Relaxed structures: Ta2WN3

The outermost plane of N on both faces of a (10-10) film of Ta2WN3 was replaced by C, P or As. The film has 12 atoms in its cell. They relaxed, at the in-plane lattice that an earlier step gave it.

A (10-10) film of Ta2WN3, about 9 Å thick (on the ordered crystal's own axes), relaxed in PBEsol (VASP):
12
Lattice="5.1546 0 0 0 2.8845 0 0 0 20.9283" pbc="T T F"
N 3.686 0 6.502
Ta 5.035 1.442 6.912
W 2.585 0 8.105
N 0.585 0 8.31
Ta 0.01 1.442 9.77
N 3.561 0 9.89
N 0.984 0 11.039
Ta 2.588 1.442 11.159
N 3.163 0 12.619
W 0.008 0 12.823
Ta 2.458 1.442 14.016
N 1.109 0 14.426

A (10-10) film of Ta2WN3, about 9 Å thick (on the ordered crystal's own axes), with C for the outermost N, relaxed in PBEsol (VASP):
12
Lattice="5.1546 0 0 0 2.8845 0 0 0 20.9141" pbc="T T F"
C 3.594 0 6.485
Ta 4.998 1.442 6.854
W 2.59 0 8.155
N 0.603 0 8.27
Ta 0.058 1.442 9.743
N 3.621 0 9.914
N 1.044 0 11
Ta 2.636 1.442 11.171
N 3.18 0 12.644
W 0.012 0 12.759
Ta 2.421 1.442 14.06
C 1.016 0 14.429

A (10-10) film of Ta2WN3, about 9 Å thick (on the ordered crystal's own axes), with P for the outermost N, relaxed in PBEsol (VASP):
12
Lattice="5.1546 0 0 0 2.8845 0 0 0 20.9141" pbc="T T F"
P 3.335 0 5.761
Ta 5.085 1.442 6.898
W 2.644 0 8.134
N 0.658 0 8.282
Ta 0.089 1.442 9.753
N 3.653 0 9.901
N 1.076 0 11.013
Ta 2.666 1.442 11.161
N 3.235 0 12.633
W 0.067 0 12.78
Ta 2.508 1.442 14.017
P 0.758 0 15.153

A (10-10) film of Ta2WN3, about 9 Å thick (on the ordered crystal's own axes), with As for the outermost N, relaxed in PBEsol (VASP):
12
Lattice="5.1546 0 0 0 2.8845 0 0 0 20.9141" pbc="T T F"
As 3.309 0 5.566
Ta 5.116 1.442 6.901
W 2.646 0 8.117
N 0.664 0 8.302
Ta 0.083 1.442 9.759
N 3.645 0 9.89
N 1.067 0 11.024
Ta 2.661 1.442 11.155
N 3.242 0 12.612
W 0.069 0 12.797
Ta 2.539 1.442 14.013
As 0.732 0 15.348
